SrNiAgZn2 (Cmcm)

This crystal was built from SrAu2Zn2 (I4/mmm) by replacing 50% of the Au by Ni in an ordered pattern, then replacing Au by Ag.

The DFT code relaxed the cell in r2SCAN, with the DFT code's soft PAW datasets, plane waves to 500 eV, Gaussian smearing of 0.1 eV. A copy was also relaxed with the hybrid HSE06, PBEsol and the machine-learned potential MACE-MPA-0.

Computing times, on virtual CPUs of a shared AMD EPYC server
Method | k-points | One run
r2SCAN | 6×5×6 | 93 s on 1 CPU
PBEsol | 6×5×6 | 56 s on 1 CPU
r2SCAN+rVV10 | 6×5×6 | 60 s on 1 CPU
HSE06 | 6×5×6 | 1.8 min on 8 CPUs
MACE-MPA-0 | n/a | under 1 s on 1 CPU
One run is the wall time to compute the 10-atom cell from scratch, at fixed geometry with those k-points, plus any analysis of its bands, orbitals and charges, which differs between methods.

The properties listed below are for a state with no moment on Ni. HSE06 tends to make a metal's bands too wide and its moments too large, so a GGA is often nearer to measurement. The density of states is a broadened average over interpolated bands, and can be 20% or more from the value at the Fermi level itself.

The crystal is orthorhombic (Cmcm). Its primitive cell in POSCAR format:
SrNiAgZn2
1.0
4.4411 4.4411 0
4.3078 -4.3078 0
-2.2205 -2.2205 -5.139
Zn Sr Ni Ag
4 2 2 2
Direct
0.0404 0.75 0.5
0.4596 0.25 0.5
0.4596 0.75 0.5
0.0404 0.25 0.5
0.9873 0 0.9746
0.5127 0.5 0.0254
0.1205 0.5 0.2411
0.3795 0 0.7589
0.6322 0 0.2645
0.8678 0.5 0.7355

Formation energy (eV/atom): r2SCAN gives −0.159, HSE06 gives −0.143, PBEsol gives −0.152, MACE-MPA-0 gives −0.184
Volume per atom (Å³): r2SCAN gives 19.66, HSE06 gives 20.36, PBEsol gives 19.13, MACE-MPA-0 gives 20.45
Bulk modulus (GPa): PBEsol gives 69, MACE-MPA-0 gives 50
Density of states at E_F (states/eV per atom): r2SCAN gives 0.51, HSE06 gives 0.41, PBEsol gives 0.52
Shear modulus (GPa): PBEsol gives 20, MACE-MPA-0 gives 16
Debye temperature from elasticity (K): PBEsol gives 218, MACE-MPA-0 gives 199

It has no band gap in r2SCAN. It has none in HSE06 either.

At 0 K, r2SCAN finds no imaginary vibration at the zone centre.